Computed properties of Nb2W3C2N3 (P-6m2)

The starting structure is that of WN (P-6m2), with 2/5 of the N replaced by C and 2/5 of the W replaced by Nb in one ordered arrangement.

Method
We optimised the atoms and lattice with plane-wave r2SCAN in VASP, keeping the symmetry. For comparison we relaxed it with PBE (Quantum ESPRESSO) and the machine-learned potential MACE-MPA-0.

Computing times, on virtual CPUs of a shared server
Method | k-points | One run
r2SCAN (VASP) | 13×13×2 | not given
r2SCAN (GPAW) | 13×13×2 | 2.2 min on 8 CPUs
PBE (Quantum ESPRESSO) | 13×13×2 | not given
SCAN (GPAW) | 13×13×2 | 2.9 min on 8 CPUs
MACE-MPA-0 | n/a | under 1 s on 1 CPU
One run is the wall time to compute the 10-atom cell from scratch, at fixed geometry with those k-points, plus any analysis of its bands, orbitals and charges, which differs between methods.

The density of states is a broadened average over interpolated bands, and can be 20% or more from the value at the Fermi level itself. The formation energy's elemental references include diamond-cubic C.

Structure
The crystal is hexagonal (P-6m2). Its primitive cell in extended XYZ format, in Å:
10
Lattice="1.466 2.5392 0 -2.932 0 0 0 0 14.3101" pbc="T T T"
C 0 1.693 10.143
C 0 1.693 4.167
N 0 1.693 12.937
N 0 1.693 1.373
N 0 1.693 7.155
Nb 0 0 5.704
Nb 0 0 8.606
W 0 0 11.469
W 0 0 0
W 0 0 2.841

Properties
Method | Formation energy (eV/atom) | Volume per atom (Å³) | Bulk modulus (GPa) | Density of states at E_F (states/eV per atom)
r2SCAN | −0.563 | 10.65 | n/a | 0.23
PBE | −0.467 | 10.73 | n/a | 0.27
MACE-MPA-0 | −0.328 | 10.44 | 325 | n/a

It has no band gap in r2SCAN, and the states at the Fermi level are mainly W d and Nb d.

Stability
At 0 K, MACE-MPA-0 finds no imaginary vibration in a supercell of 40 atoms.